Relaxed structures: Rh2CuSi

One point defect at a time was put into Rh2CuSi: Si-on-Cu antisite; Rh-on-Cu antisite; He interstitial. The perfect cell has 32 atoms. Its lattice was held, and the atoms relaxed.

A neutral Si-on-Cu antisite in Rh2CuSi (P4/mmm), 32-atom cell, relaxed in r2SCAN:
{"group": "I4/mmm", "cell": {"a": 8.134, "c": 12.188}, "sites": [["Cu", "2b", 0, 0, 0.5], ["Cu", "4c", 0, 0.5, 0], ["Cu", "8h", 0.2379, 0.2379, 0.5], ["Rh", "16n", 0, 0.2433, 0.128], ["Rh", "16n", 0, 0.2534, 0.3581], ["Si", "2a", 0, 0, 0], ["Si", "4d", 0, 0.5, 0.25], ["Si", "4e", 0, 0, 0.2496], ["Si", "8f", 0.25, 0.25, 0.25]]}

A neutral Si-on-Cu antisite in Rh2CuSi (P4/mmm), 32-atom cell, relaxed in PBEsol:
{"group": "I4/mmm", "cell": {"a": 8.116, "c": 12.125}, "sites": [["Cu", "2b", 0, 0, 0.5], ["Cu", "4c", 0, 0.5, 0], ["Cu", "8h", 0.2383, 0.2383, 0.5], ["Rh", "16n", 0, 0.2435, 0.1277], ["Rh", "16n", 0, 0.2534, 0.3589], ["Si", "2a", 0, 0, 0], ["Si", "4d", 0, 0.5, 0.25], ["Si", "4e", 0, 0, 0.2499], ["Si", "8f", 0.25, 0.25, 0.25]]}

A neutral Rh-on-Cu antisite in Rh2CuSi (P4/mmm), 32-atom cell, relaxed in r2SCAN:
{"group": "I4/mmm", "cell": {"a": 8.134, "c": 12.188}, "sites": [["Cu", "2b", 0, 0, 0.5], ["Cu", "4c", 0, 0.5, 0], ["Cu", "8h", 0.2447, 0.2447, 0], ["Rh", "2a", 0, 0, 0], ["Rh", "16n", 0, 0.2476, 0.1407], ["Rh", "16n", 0, 0.2516, 0.3668], ["Si", "4d", 0, 0.5, 0.25], ["Si", "4e", 0, 0, 0.2575], ["Si", "8f", 0.25, 0.25, 0.25]]}

A neutral Rh-on-Cu antisite in Rh2CuSi (P4/mmm), 32-atom cell, relaxed in PBEsol:
{"group": "I4/mmm", "cell": {"a": 8.116, "c": 12.125}, "sites": [["Cu", "2b", 0, 0, 0.5], ["Cu", "4c", 0, 0.5, 0], ["Cu", "8h", 0.2443, 0.2443, 0], ["Rh", "2a", 0, 0, 0], ["Rh", "16n", 0, 0.2476, 0.1401], ["Rh", "16n", 0, 0.2517, 0.3675], ["Si", "4d", 0, 0.5, 0.25], ["Si", "4e", 0, 0, 0.2576], ["Si", "8f", 0.25, 0.25, 0.25]]}

A neutral He interstitial in Rh2CuSi (P4/mmm), 32-atom cell, relaxed in r2SCAN:
33
Lattice="-5.7515 5.7515 0 -5.7515 -5.7515 0 0 -5.7515 6.0941" pbc="T T T"
Rh -8.649 -2.887 1.557
Rh -5.739 -2.887 1.646
Rh -8.648 0.023 1.646
Rh -2.897 -0.045 1.646
Rh -5.806 2.865 1.646
Rh -5.772 -5.762 1.67
Rh -5.772 -0.011 1.669
Rh -2.897 -2.886 1.823
Si -7.201 -4.334 2.975
Si -10.095 -1.44 2.975
Si -7.201 -1.44 2.975
Si -4.344 1.418 2.975
Si -7.201 -7.191 3.09
Si -4.344 -4.334 3.09
Si -1.45 -4.334 3.09
Si -4.344 -1.44 3.09
Rh -8.649 -2.886 4.242
Rh -5.739 -8.639 4.419
Rh -5.772 -5.763 4.396
Rh -2.897 -5.796 4.419
Rh -8.648 -5.729 4.419
Rh -5.806 -2.887 4.419
Rh -5.772 -0.011 4.395
Rh -2.897 -2.887 4.508
Cu -7.187 -7.177 6.08
Cu -4.443 -7.094 6.08
Cu -10.194 -4.433 6.08
Cu -7.101 -4.435 6.08
Cu -4.358 -4.348 6.08
Cu -1.436 -4.348 6.08
He -8.639 -2.883 6.08
Cu -4.358 -1.426 6.08
Cu -7.099 -1.337 6.08

A neutral He interstitial in Rh2CuSi (P4/mmm), 32-atom cell, relaxed in PBEsol:
33
Lattice="-5.7387 5.7387 0 -5.7387 -5.7387 0 0 -5.7387 6.0627" pbc="T T T"
Rh -8.629 -2.88 1.544
Rh -5.727 -2.881 1.63
Rh -8.629 0.021 1.63
Rh -2.89 -0.043 1.63
Rh -5.791 2.858 1.63
Rh -5.759 -5.75 1.654
Rh -5.759 -0.011 1.653
Rh -2.89 -2.88 1.8
Si -7.186 -4.324 2.962
Si -10.072 -1.437 2.962
Si -7.185 -1.437 2.961
Si -4.333 1.415 2.962
Si -7.185 -7.176 3.073
Si -4.333 -4.324 3.072
Si -1.447 -4.324 3.072
Si -4.333 -1.437 3.072
Rh -8.628 -2.88 4.234
Rh -5.727 -8.619 4.404
Rh -2.89 -5.782 4.404
Rh -8.629 -5.718 4.404
Rh -5.759 -5.75 4.381
Rh -5.791 -2.88 4.404
Rh -5.759 -0.011 4.38
Rh -2.89 -2.88 4.49
He -2.891 -8.616 6.048
Cu -7.17 -7.161 6.048
Cu -4.426 -7.083 6.048
Cu -10.165 -4.418 6.048
Cu -7.093 -4.416 6.048
Cu -4.348 -4.339 6.048
Cu -1.431 -4.339 6.048
Cu -4.349 -1.422 6.048
Cu -7.092 -1.344 6.048
